Crystal record: In3AsS2Se4 (Cm)

In3AsS2Se4 was derived from Sb2SSe2 (R-3m) by replacing 25% of the Sb by As in an ordered pattern, then replacing Sb by In.

How was it computed?
The geometry is from r2SCAN+D3(BJ) (our DFT code, 500 eV cutoff) under symmetry constraints. Values from the hybrid HSE06+D3(BJ) (our DFT code) follow a separate relaxation.

Computing times, on virtual CPUs of a shared AMD EPYC server
Method | k-points | One run
r2SCAN+D3(BJ) (our DFT code) | 6×4×6 | 2.1 min on 1 CPU
r2SCAN+SOC (our DFT code) | 6×4×6 | 3.1 min on 2 CPUs
HSEsol (VASP) | 3×2×3 | not given
HSE06+D3(BJ) (our DFT code) | 4×3×4 | 95 s on 2 CPUs
One run is the wall time to compute the 10-atom cell from scratch, at fixed geometry with those k-points, plus any analysis of its bands, orbitals and charges, which differs between methods. Semilocal runs correct the energies, forces and stresses of HSE06+D3(BJ) (our DFT code) for a coarse k-mesh, and a single run's time leaves them out.

The formation energy's elemental references include the S8 molecule. HSE06+D3(BJ) (our DFT code): In tests on layered crystals, this functional made a layer's own lattice about 1% too small, and put the layers about 3% too close. The HSE06+D3(BJ) k-mesh is coarse, which can put its gap about 0.05 eV off.

Where are the atoms?
The crystal is monoclinic (Cm). Its primitive cell in POSCAR format:
In3AsS2Se4
1.0
-3.8675 0 0
0 -6.6747 0.0318
1.9337 1.0724 9.3315
S Se As In
2 4 1 3
Direct
0.0031 0.0342 0.0063
0.4968 0.5151 0.9936
0.3361 0.107 0.6722
0.8288 0.6001 0.6575
0.1662 0.4013 0.3324
0.6698 0.8737 0.3396
0.0975 0.691 0.195
0.5886 0.1893 0.1772
0.4021 0.7842 0.8042
0.9111 0.3042 0.8222

What does the calculation predict?
Band gap (eV): r2SCAN+D3(BJ) gives 0.83, HSE06+D3(BJ) gives 0.90
Formation energy (eV/atom): r2SCAN+D3(BJ) gives −0.579, HSE06+D3(BJ) gives −0.551
Volume per atom (Å³): r2SCAN+D3(BJ) gives 24.10, HSE06+D3(BJ) gives 22.74
Harmonic-mean electron mass (m_e): HSE06+D3(BJ) gives 0.429

In r2SCAN+D3(BJ) the gap is indirect; the valence edge is mainly Se p and S p; the conduction edge is mainly In s and Se p. rVV10 in our DFT code disagrees on the harmonic-mean electron mass, giving 0.142 m_e. Local-orbital LDA in the program CP2K disagrees on the band gap, giving 0.23 eV.

What is known of its stability?
At 0 K, r2SCAN+D3(BJ) finds no imaginary vibration at the zone centre, though rVV10 in our DFT code finds a vibration that is very soft or unstable.